Relaxed structures: NiWO4

A uniaxial stress strained NiWO4 along [100]. Positive strain is tensile. The atoms and the rest of the lattice relaxed, so that the only stress is the imposed one.

NiWO4 (P2/c), -2.4% uniaxial strain along [100], spin-polarized, relaxed in PBE (VASP):
{"group": "P2/c", "cell": {"a": 4.504, "b": 5.765, "c": 4.99, "beta": 90.02}, "sites": [["Ni", "2f", 0.5, 0.3481, 0.75], ["O", "4g", 0.2248, 0.1095, 0.9298], ["O", "4g", 0.2605, 0.3766, 0.4058], ["W", "2e", 0, 0.1747, 0.25]]}

NiWO4 (P2/c), -1.2% uniaxial strain along [100], spin-polarized, relaxed in PBE (VASP):
{"group": "P2/c", "cell": {"a": 4.559, "b": 5.739, "c": 4.977, "beta": 90.07}, "sites": [["Ni", "2f", 0.5, 0.3473, 0.75], ["O", "4g", 0.2228, 0.1098, 0.9298], ["O", "4g", 0.2605, 0.377, 0.4054], ["W", "2e", 0, 0.1759, 0.25]]}

NiWO4 (P2/c), +1.2% uniaxial strain along [100], spin-polarized, relaxed in PBE (VASP):
{"group": "P2/c", "cell": {"a": 4.67, "b": 5.687, "c": 4.952, "beta": 90.16}, "sites": [["Ni", "2f", 0.5, 0.3458, 0.75], ["O", "4g", 0.2187, 0.1104, 0.9298], ["O", "4g", 0.2603, 0.3778, 0.4047], ["W", "2e", 0, 0.1783, 0.25]]}

NiWO4 (P2/c), +2.4% uniaxial strain along [100], spin-polarized, relaxed in PBE (VASP):
{"group": "P2/c", "cell": {"a": 4.725, "b": 5.662, "c": 4.94, "beta": 90.22}, "sites": [["Ni", "2f", 0.5, 0.3452, 0.75], ["O", "4g", 0.2166, 0.1107, 0.9298], ["O", "4g", 0.2601, 0.3782, 0.4044], ["W", "2e", 0, 0.1795, 0.25]]}

NiWO4 (P2/c), +2.4% uniaxial strain along [100], other dimensions held, spin-polarized, relaxed in PBE (VASP):
{"group": "P2/c", "cell": {"a": 4.726, "b": 5.713, "c": 4.964, "beta": 90.12}, "sites": [["Ni", "2f", 0.5, 0.3458, 0.75], ["O", "4g", 0.216, 0.1107, 0.9302], ["O", "4g", 0.2596, 0.3766, 0.4034], ["W", "2e", 0, 0.1788, 0.25]]}
